Relaxed structures: NiCO3

In NiCO3, the spins of the Ni atoms were started parallel, alternating in sign from one plane of Ni to the next, or absent. The atoms, the lattice and the sizes of the moments relaxed in each state.

NiCO3 (R-3c), spins ferromagnetic, relaxed in PBE (GPAW):
{"group": "R-3c", "cell": {"a": 4.635, "c": 14.862}, "sites": [["C", "6a", 0, 0, 0.25], ["Ni", "6b", 0, 0, 0], ["O", "18e", 0, 0.2793, 0.75]]}

NiCO3 (R-3c), spins alternating (0001) planes, relaxed in PBE (GPAW):
{"group": "R-3c", "cell": {"a": 4.633, "c": 14.876}, "sites": [["C", "6a", 0, 0, 0.25], ["Ni", "6b", 0, 0, 0], ["O", "18e", 0, 0.2796, 0.25]]}

NiCO3 (started in R-3c), spins alternating (10-10) planes, relaxed in PBE (GPAW):
{"group": "C2/c", "cell": {"a": 8.013, "b": 4.638, "c": 5.64, "beta": 118.45}, "sites": [["C", "4e", 0, 0.2505, 0.75], ["Ni", "4d", 0.25, 0.25, 0.5], ["O", "4e", 0, 0.0285, 0.25], ["O", "8f", 0.14, 0.3903, 0.75]]}

NiCO3 (R-3c), no spin, relaxed in PBE (GPAW):
{"group": "R-3c", "cell": {"a": 4.6, "c": 14.935}, "sites": [["C", "6a", 0, 0, 0.25], ["Ni", "6b", 0, 0, 0], ["O", "18e", 0, 0.2823, 0.25]]}
